MnSn4Te4Se (I4)

This crystal was modelled from MnSn4Te5 (I4) by replacing 20% of the Te by Se in an ordered pattern.

Method
VASP relaxed the cell in r2SCAN, with PBE PAW potentials (Mn_pv, Se, Sn_d, Te), a 500 eV cutoff, Gaussian smearing of 0.02 eV. That geometry also served for the hybrid HSE06 (VASP). A copy was also relaxed with PBEsol (VASP).

Computing times, on virtual CPUs of a shared Intel Xeon server
Method | k-points | One run
r2SCAN (VASP) | 5×5×5 | not given
r2SCAN (GPAW) | 5×5×5 | 11 min on 8 CPUs
PBEsol (VASP) | 5×5×5 | not given
HSE06 (VASP) | 3×3×3 | not given
PBEsol+DMFT (w2dynamics) | 6×6×6 | not given
One run is the wall time to compute the 10-atom cell from scratch, at fixed geometry with those k-points, plus any analysis of its bands, orbitals and charges, which differs between methods. DMFT's k-points and times are for primitive cells, which can have fewer atoms, and one run covers its bands and all the iterations of its loop.

Spin-orbit coupling is left out of the properties listed below, though the crystal holds Te. The formation energy's elemental references include antiferromagnetic fcc Mn. The spins were started parallel, and another order may lie lower.

Structure
data_MnSn4Te4Se
_symmetry_space_group_name_H-M 'I4'
_symmetry_Int_Tables_number 79
_cell_length_a 9.748
_cell_length_b 9.748
_cell_length_c 6.369
_cell_angle_alpha 90
_cell_angle_beta 90
_cell_angle_gamma 90
loop_
_atom_site_label
_atom_site_fract_x
_atom_site_fract_y
_atom_site_fract_z
Mn1 0 0 0.9747
Sn1 0.4048 0.2107 0.0336
Se1 0 0 0.5674
Te1 0.0904 0.282 0.0494

Mn has 1 Se at 2.59 and 4 Te at 2.93 Å; Sn has 1 Se at 2.98 and 5 Te at 3.09 to 3.29 Å.

Properties
Property | r2SCAN | HSE06 | PBEsol
Band gap (eV) | 0.25 | 0.51 | 0.03
Formation energy (eV/atom) | −0.340 | n/a | −0.244
Spin moment per atom (μB) | 0.50 | 0.50 | 0.50
Volume per atom (Å³) | 30.26 | n/a | 28.86

The r2SCAN gap is so narrow that the bands may be crossed or inverted. OFR2 in the program VASP has no result, as it failed a test of convergence. Dynamical mean-field theory (PBEsol+DMFT in w2dynamics; U = 6 eV and J = 0.76 eV on Mn d; a static U of 3 eV on Se p and 2 eV on Te p) describes the paramagnet at 600 K. Such results depend on U and J, and a gap is typically 0.6 eV off. The paramagnet is an insulator, whose states are 4% Mn d just below the gap and 0% just above. It has a gap of about 0.8 eV and unscreened d moments of up to 4.8 μB.

Stability
At 0 K, the machine-learned potential MACE-MPA-0 finds no imaginary vibration in a supercell of 80 atoms.